Relaxed structures: FeCoB

Films of FeCoB with (110) faces were cut to different thicknesses. Each has the bulk's composition, and bare surfaces. Indices refer to the conventional cell of the ordered crystal (Fmmm). On the tetragonal axes of the simpler crystal in which Fe and Co aren't told apart, (110) is of the type {112}. The in-plane lattice was held at the bulk's, and all atoms relaxed.

FeCoB (Fmmm), spin-polarized, relaxed in PBEsol (VASP):
{"group": "Fmmm", "cell": {"a": 4.127, "b": 6.94, "c": 7.135}, "sites": [["B", "8f", 0.25, 0.25, 0.25], ["Co", "8i", 0, 0, 0.3357], ["Fe", "8h", 0, 0.1655, 0]]}

The (110) surface of FeCoB (Fmmm), 3.6 Å film, spin-polarized, relaxed in PBEsol (VASP):
12
Lattice="4.037 0 0 0 7.1353 0 0 0 15.9543" pbc="T T F"
Fe 1.988 3.568 6.751
Co 2.962 1.239 7.069
Co 2.962 5.897 7.069
B 0.927 1.883 7.21
B 0.927 5.252 7.21
Fe 0.971 0 7.95
Fe 3.944 3.568 8.004
B 3.988 1.685 8.744
B 3.988 5.45 8.744
Co 1.953 2.329 8.886
Co 1.953 4.806 8.886
Fe 2.928 0 9.203

The (110) surface of FeCoB (Fmmm), 5.3 Å film, spin-polarized, relaxed in PBEsol (VASP):
18
Lattice="4.037 0 0 0 7.1353 0 0 0 17.7334" pbc="T T F"
Fe 1.954 3.568 6.552
Co 2.973 1.207 7.172
B 0.92 1.827 7.185
B 0.92 5.308 7.185
Co 2.973 5.929 7.172
Fe 3.938 3.568 7.68
Fe 0.968 0 8.123
B 3.95 1.774 8.867
Co 1.931 2.413 8.867
Co 1.931 4.722 8.867
B 3.95 5.361 8.867
Fe 2.895 0 9.61
Fe 3.962 3.568 10.054
B 2.943 1.827 10.549
B 2.943 5.308 10.549
Co 0.89 1.207 10.561
Co 0.89 5.929 10.561
Fe 1.908 3.568 11.181

The (110) surface of FeCoB (Fmmm), 7.1 Å film, spin-polarized, relaxed in PBEsol (VASP):
24
Lattice="4.037 0 0 0 7.1353 0 0 0 19.5125" pbc="T T F"
Fe 1.989 3.568 6.586
Co 2.968 1.231 7.168
B 0.945 1.848 7.196
B 0.945 5.287 7.196
Co 2.968 5.904 7.168
Fe 3.962 3.568 7.707
Fe 0.967 0 8.055
B 3.97 1.794 8.842
B 3.97 5.341 8.842
Co 1.957 2.414 8.936
Co 1.957 4.722 8.936
Fe 2.913 0 9.396
Fe 3.934 3.568 10.116
Co 0.853 1.154 10.576
Co 0.853 5.981 10.576
B 2.877 1.773 10.67
B 2.877 5.362 10.67
Fe 1.843 3.568 11.457
Fe 2.885 0 11.806
B 1.865 1.719 12.317
Co 3.879 2.337 12.345
Co 3.879 4.799 12.345
B 1.865 5.416 12.317
Fe 0.821 0 12.926
